Relaxed structures: Cs2CaClI3

In Cs2CaClI3, a fraction x of the Cs atoms was replaced by Rb. Every composition used one cell of 7 atoms with 2 of these sites, and the atoms and the lattice relaxed.

Cs2CaClI3 (Immm), relaxed in r2SCAN-L (VASP):
{"group": "Immm", "cell": {"a": 5.363, "b": 6.097, "c": 19.524}, "sites": [["Ca", "2a", 0, 0, 0], ["Cl", "2b", 0, 0.5, 0.5], ["Cs", "4i", 0, 0, 0.3574], ["I", "2d", 0, 0.5, 0], ["I", "4i", 0, 0, 0.1612]]}

CsRbCaClI3 (Imm2), relaxed in PBEsol (our DFT code):
{"group": "Imm2", "cell": {"a": 5.292, "b": 6.03, "c": 18.99}, "sites": [["Ca", "2a", 0, 0, 0.9989], ["Cl", "2b", 0, 0.5, 0.4953], ["Cs", "2a", 0, 0, 0.3593], ["I", "2a", 0, 0, 0.1623], ["I", "2a", 0, 0, 0.8348], ["I", "2b", 0, 0.5, 0.0058], ["Rb", "2a", 0, 0, 0.6436]]}

CsRbCaClI3 (Imm2), relaxed in r2SCAN-L (VASP):
{"group": "Imm2", "cell": {"a": 5.32, "b": 6.071, "c": 19.174}, "sites": [["Ca", "2a", 0, 0, 0.9991], ["Cl", "2b", 0, 0.5, 0.4945], ["Cs", "2a", 0, 0, 0.3592], ["I", "2a", 0, 0, 0.1623], ["I", "2a", 0, 0, 0.8345], ["I", "2b", 0, 0.5, 0.0064], ["Rb", "2a", 0, 0, 0.644]]}
